Relaxed structures: BaTiO3

Hydrostatic pressure was applied to BaTiO3. The atoms and the lattice relaxed at each pressure.

BaTiO3 (P4mm), at 2 GPa, relaxed in PBEsol (Quantum ESPRESSO):
{"group": "P4mm", "cell": {"a": 3.953, "c": 4.02}, "sites": [["Ba", "1b", 0.5, 0.5, 0.5802], ["O", "1a", 0, 0, 0.5554], ["O", "2c", 0, 0.5, 0.0645], ["Ti", "1a", 0, 0, 0.0953]]}

BaTiO3 (P4mm), at 4 GPa, relaxed in PBEsol (Quantum ESPRESSO):
{"group": "P4mm", "cell": {"a": 3.943, "c": 3.987}, "sites": [["Ba", "1b", 0.5, 0.5, 0.5784], ["O", "1a", 0, 0, 0.5589], ["O", "2c", 0, 0.5, 0.0656], ["Ti", "1a", 0, 0, 0.0915]]}

BaTiO3 (P4mm), at 8 GPa, relaxed in PBEsol (Quantum ESPRESSO):
{"group": "P4mm", "cell": {"a": 3.922, "c": 3.937}, "sites": [["Ba", "1b", 0.5, 0.5, 0.5756], ["O", "1a", 0, 0, 0.5648], ["O", "2c", 0, 0.5, 0.0677], ["Ti", "1a", 0, 0, 0.0842]]}
